Relaxed structures: Zn2PbSn

Biaxial strain was applied to Zn2PbSn in the (001) plane. Positive strain is tensile. Indices refer to the conventional cell of the ordered crystal (Pm). The atoms and the rest of the lattice relaxed, so that the only stress is the imposed one.

Zn2PbSn (Pm), relaxed in PBE (GPAW):
{"group": "Pm", "cell": {"a": 4.156, "b": 4.167, "c": 5.659, "beta": 110.5}, "sites": [["Pb", "1a", 0.2672, 0, 0.0005], ["Sn", "1b", 0.9789, 0.5, 0.4155], ["Zn", "1a", 0.546, 0, 0.5492], ["Zn", "1b", 0.6949, 0.5, 0.8527]]}

Zn2PbSn (Pm), relaxed in optB86b-vdW (VASP):
{"group": "Pm", "cell": {"a": 4.122, "b": 4.127, "c": 5.628, "beta": 110.46}, "sites": [["Pb", "1a", 0.2673, 0, 0.0008], ["Sn", "1b", 0.9784, 0.5, 0.4145], ["Zn", "1a", 0.5456, 0, 0.5485], ["Zn", "1b", 0.6957, 0.5, 0.8542]]}

Zn2PbSn (Pm), -2% biaxial strain in the (001) plane, relaxed in PBE (GPAW):
{"group": "Pm", "cell": {"a": 4.073, "b": 4.083, "c": 5.749, "beta": 109.78}, "sites": [["Pb", "1a", 0.2704, 0, 0.0043], ["Sn", "1b", 0.9771, 0.5, 0.4145], ["Zn", "1a", 0.5425, 0, 0.5464], ["Zn", "1b", 0.697, 0.5, 0.8528]]}

Zn2PbSn (Pm), -2% biaxial strain in the (001) plane, relaxed in optB86b-vdW (VASP):
{"group": "Pm", "cell": {"a": 4.04, "b": 4.044, "c": 5.721, "beta": 109.8}, "sites": [["Pb", "1a", 0.2711, 0, 0.0051], ["Sn", "1b", 0.9763, 0.5, 0.4132], ["Zn", "1a", 0.5421, 0, 0.5461], ["Zn", "1b", 0.6975, 0.5, 0.8536]]}

Zn2PbSn (Pm), -1% biaxial strain in the (001) plane, relaxed in PBE (GPAW):
{"group": "Pm", "cell": {"a": 4.115, "b": 4.125, "c": 5.696, "beta": 110.13}, "sites": [["Pb", "1a", 0.2686, 0, 0.002], ["Sn", "1b", 0.9781, 0.5, 0.4153], ["Zn", "1a", 0.5442, 0, 0.5475], ["Zn", "1b", 0.6961, 0.5, 0.8532]]}

Zn2PbSn (Pm), -1% biaxial strain in the (001) plane, relaxed in optB86b-vdW (VASP):
{"group": "Pm", "cell": {"a": 4.081, "b": 4.085, "c": 5.668, "beta": 110.09}, "sites": [["Pb", "1a", 0.2689, 0, 0.0025], ["Sn", "1b", 0.9776, 0.5, 0.4141], ["Zn", "1a", 0.5436, 0, 0.547], ["Zn", "1b", 0.6969, 0.5, 0.8544]]}

Zn2PbSn (Pm), +1% biaxial strain in the (001) plane, relaxed in PBE (GPAW):
{"group": "Pm", "cell": {"a": 4.198, "b": 4.208, "c": 5.613, "beta": 110.83}, "sites": [["Pb", "1a", 0.2656, 0, 0.9984], ["Sn", "1b", 0.9795, 0.5, 0.4164], ["Zn", "1a", 0.5488, 0, 0.5508], ["Zn", "1b", 0.6931, 0.5, 0.8524]]}

Zn2PbSn (Pm), +1% biaxial strain in the (001) plane, relaxed in optB86b-vdW (VASP):
{"group": "Pm", "cell": {"a": 4.163, "b": 4.167, "c": 5.587, "beta": 110.77}, "sites": [["Pb", "1a", 0.266, 0, 0.9991], ["Sn", "1b", 0.9788, 0.5, 0.4152], ["Zn", "1a", 0.5481, 0, 0.5501], ["Zn", "1b", 0.6942, 0.5, 0.8536]]}

Zn2PbSn (Pm), +2% biaxial strain in the (001) plane, relaxed in PBE (GPAW):
{"group": "Pm", "cell": {"a": 4.239, "b": 4.25, "c": 5.561, "beta": 111.25}, "sites": [["Pb", "1a", 0.2634, 0, 0.9953], ["Sn", "1b", 0.9808, 0.5, 0.4188], ["Zn", "1a", 0.5523, 0, 0.5519], ["Zn", "1b", 0.6905, 0.5, 0.852]]}

Zn2PbSn (Pm), +2% biaxial strain in the (001) plane, relaxed in optB86b-vdW (VASP):
{"group": "Pm", "cell": {"a": 4.205, "b": 4.209, "c": 5.54, "beta": 111.12}, "sites": [["Pb", "1a", 0.2644, 0, 0.9968], ["Sn", "1b", 0.9795, 0.5, 0.4167], ["Zn", "1a", 0.5512, 0, 0.5516], ["Zn", "1b", 0.692, 0.5, 0.853]]}

Zn2PbSn (Pm), +2% biaxial strain in the (001) plane, other dimensions held, relaxed in PBE (GPAW):
{"group": "Pm", "cell": {"a": 4.239, "b": 4.25, "c": 5.673, "beta": 110.87}, "sites": [["Pb", "1a", 0.2658, 0, 0.9986], ["Sn", "1b", 0.9793, 0.5, 0.4167], ["Zn", "1a", 0.5495, 0, 0.5517], ["Zn", "1b", 0.6923, 0.5, 0.8511]]}

Zn2PbSn (Pm), +2% biaxial strain in the (001) plane, other dimensions held, relaxed in optB86b-vdW (VASP):
{"group": "Pm", "cell": {"a": 4.205, "b": 4.209, "c": 5.642, "beta": 110.83}, "sites": [["Pb", "1a", 0.2661, 0, 0.9992], ["Sn", "1b", 0.9787, 0.5, 0.4154], ["Zn", "1a", 0.5484, 0, 0.5509], ["Zn", "1b", 0.6938, 0.5, 0.8525]]}
